Relaxed structures: WPt2

The amount of In in WPt2 was varied, by putting it in place of one Pt atom in cells of 27, 15 and 6 atoms. In each cell the atoms and the lattice relaxed.

WPt2 (Immm), relaxed in SCAN+rVV10 (VASP):
{"group": "Immm", "cell": {"a": 2.738, "b": 3.923, "c": 8.204}, "sites": [["Pt", "4i", 0, 0, 0.3372], ["W", "2a", 0, 0, 0]]}

WPt2 (Immm), relaxed in HSEsol (our DFT code):
{"group": "Immm", "cell": {"a": 2.745, "b": 3.924, "c": 8.207}, "sites": [["Pt", "4i", 0, 0, 0.3367], ["W", "2a", 0, 0, 0]]}

In substituting for Pt in WPt2 (Immm), 5.56% In, relaxed in r2SCAN (our DFT code):
{"group": "Imm2", "cell": {"a": 8.335, "b": 11.961, "c": 8.313}, "sites": [["In", "2a", 0, 0, 0.0054], ["Pt", "2a", 0, 0, 0.6757], ["Pt", "4c", 0.1678, 0.5, 0.1693], ["Pt", "4c", 0.1685, 0.5, 0.4934], ["Pt", "4d", 0, 0.3334, 0.9959], ["Pt", "4d", 0, 0.3367, 0.6683], ["Pt", "8e", 0.1663, 0.1678, 0.4973], ["Pt", "8e", 0.1669, 0.1656, 0.1705], ["W", "2a", 0, 0, 0.3533], ["W", "4c", 0.1668, 0.5, 0.8336], ["W", "4d", 0, 0.3344, 0.3321], ["W", "8e", 0.1697, 0.1724, 0.8273]]}

In substituting for Pt in WPt2 (Immm), 5.56% In, relaxed in PBEsol (our DFT code):
{"group": "Imm2", "cell": {"a": 8.302, "b": 11.898, "c": 8.278}, "sites": [["In", "2a", 0, 0, 0.0048], ["Pt", "2a", 0, 0, 0.6748], ["Pt", "4c", 0.1677, 0.5, 0.1696], ["Pt", "4c", 0.168, 0.5, 0.4939], ["Pt", "4d", 0, 0.3333, 0.996], ["Pt", "4d", 0, 0.3362, 0.6684], ["Pt", "8e", 0.1663, 0.1676, 0.4972], ["Pt", "8e", 0.1671, 0.1658, 0.1704], ["W", "2a", 0, 0, 0.3517], ["W", "4c", 0.1666, 0.5, 0.8337], ["W", "4d", 0, 0.3342, 0.3323], ["W", "8e", 0.1697, 0.1721, 0.8277]]}

In substituting for Pt in WPt2 (Immm), 5.56% In, relaxed in HSE06 (our DFT code):
{"group": "Imm2", "cell": {"a": 8.313, "b": 11.939, "c": 8.271}, "sites": [["In", "2a", 0, 0, 0.0051], ["Pt", "2a", 0, 0, 0.6756], ["Pt", "4c", 0.1678, 0.5, 0.1692], ["Pt", "4c", 0.1686, 0.5, 0.4936], ["Pt", "4d", 0, 0.3336, 0.9961], ["Pt", "4d", 0, 0.3369, 0.6683], ["Pt", "8e", 0.1661, 0.1679, 0.4972], ["Pt", "8e", 0.1669, 0.1656, 0.1703], ["W", "2a", 0, 0, 0.354], ["W", "4c", 0.1668, 0.5, 0.8338], ["W", "4d", 0, 0.3347, 0.3321], ["W", "8e", 0.1697, 0.1729, 0.8272]]}

In substituting for Pt in WPt2 (Immm), 10% In, relaxed in r2SCAN (our DFT code):
15
Lattice="4.1829 2.0094 -4.1571 4.1829 2.0094 4.1571 5.5745 -4.0132 0" pbc="T T T"
W 4.233 1.934 -4.104
Pt 8.364 0.003 -2.852
Pt 5.602 -0.011 -2.795
Pt 6.975 -2.003 -1.348
Pt 4.194 1.991 -1.349
Pt 6.959 2.029 -1.349
W 8.364 0.003 -0.171
W 11.086 -0.057 0.054
W 2.738 0.076 0.053
W 5.642 0.064 0.054
Pt 6.944 -1.992 1.362
Pt 9.758 -2.001 1.376
Pt 6.971 2.008 1.376
In 8.364 0.003 2.727
Pt 5.57 0.001 2.809

In substituting for Pt in WPt2 (Immm), 10% In, relaxed in PBEsol (our DFT code):
15
Lattice="4.1644 1.9979 -4.1411 4.1644 1.9979 4.1411 5.5498 -3.99 0" pbc="T T T"
W 4.206 1.929 -4.092
Pt 5.578 -0.006 -2.788
Pt 8.327 0.003 -2.832
Pt 6.946 -1.993 -1.345
Pt 4.176 1.979 -1.344
Pt 6.929 2.017 -1.344
W 8.327 0.003 -0.156
W 2.734 0.07 0.049
W 11.048 -0.053 0.051
W 5.606 0.06 0.051
Pt 6.912 -1.985 1.353
Pt 9.715 -1.988 1.369
Pt 6.94 1.995 1.369
In 8.327 0.003 2.722
Pt 5.544 0.002 2.796

In substituting for Pt in WPt2 (Immm), 10% In, relaxed in HSE06 (our DFT code):
15
Lattice="4.1762 2.005 -4.1336 4.1762 2.005 4.1336 5.5674 -4.008 0" pbc="T T T"
W 4.237 1.925 -4.082
Pt 5.588 -0.014 -2.774
Pt 8.352 0.001 -2.837
Pt 6.965 -1.997 -1.343
Pt 4.188 1.992 -1.343
Pt 6.949 2.019 -1.343
W 8.352 0.001 -0.176
W 11.058 -0.064 0.053
W 2.723 0.081 0.052
W 5.646 0.066 0.053
Pt 6.939 -1.988 1.36
Pt 4.18 2.005 1.37
Pt 6.957 2.005 1.37
In 8.352 0.001 2.716
Pt 5.563 -0.006 2.791

In substituting for Pt in WPt2 (Immm), 25% In, relaxed in r2SCAN (our DFT code):
6
Lattice="-1.3751 -2.0511 -4.2599 1.3751 2.0511 -4.2599 2.7436 -4.0966 0" pbc="T T T"
W 0 0 -8.384
Pt 1.372 -2.048 -7.158
Pt 0 0 -5.581
W 1.372 -2.048 -4.339
Pt 0 0 -2.859
In 1.372 -2.048 -1.497

In substituting for Pt in WPt2 (Immm), 25% In, relaxed in PBEsol (our DFT code):
6
Lattice="-1.3715 -2.0376 -4.2332 1.3715 2.0376 -4.2332 2.7388 -4.0712 0" pbc="T T T"
W 0 0 -8.343
Pt 1.369 -2.036 -7.107
Pt 0 0 -5.554
W 1.369 -2.036 -4.306
Pt 0 0 -2.844
In 1.369 -2.036 -1.48

In substituting for Pt in WPt2 (Immm), 25% In, relaxed in SCAN+rVV10 (VASP):
6
Lattice="-1.3601 -2.0279 -4.2235 1.3601 2.0279 -4.2235 2.7176 -4.053 0" pbc="T T T"
W 0 0 -8.307
Pt 1.359 -2.027 -7.098
Pt 0 0 -5.528
W 1.359 -2.027 -4.303
Pt 0 0 -2.843
In 1.359 -2.027 -1.486

In substituting for Pt in WPt2 (Immm), 25% In, relaxed in HSE06 (our DFT code):
6
Lattice="-1.3712 -2.0509 -4.2434 1.3712 2.0509 -4.2434 2.7285 -4.0912 0" pbc="T T T"
W 0 0 -8.359
Pt 1.364 -2.046 -7.127
Pt 0 0 -5.562
W 1.364 -2.046 -4.319
Pt 0 0 -2.849
In 1.364 -2.046 -1.487

In substituting for Pt in WPt2 (Immm), 25% In, relaxed in HSEsol (our DFT code):
6
Lattice="-1.3629 -2.0357 -4.2088 1.3629 2.0357 -4.2088 2.7136 -4.062 0" pbc="T T T"
W 0 0 -8.298
Pt 1.357 -2.031 -7.066
Pt 0 0 -5.52
W 1.357 -2.031 -4.282
Pt 0 0 -2.824
In 1.357 -2.031 -1.473

In substituting for Pt in WPt2 (Immm), 25% In, relaxed in LDA (SIESTA):
6
Lattice="-1.3655 -2.0287 -4.2081 1.3655 2.0287 -4.2081 2.7265 -4.0531 0" pbc="T T T"
W 0 0 -8.291
Pt 1.363 -2.027 -7.065
Pt 0 0 -5.522
W 1.363 -2.027 -4.281
Pt 0 0 -2.829
In 1.363 -2.027 -1.469
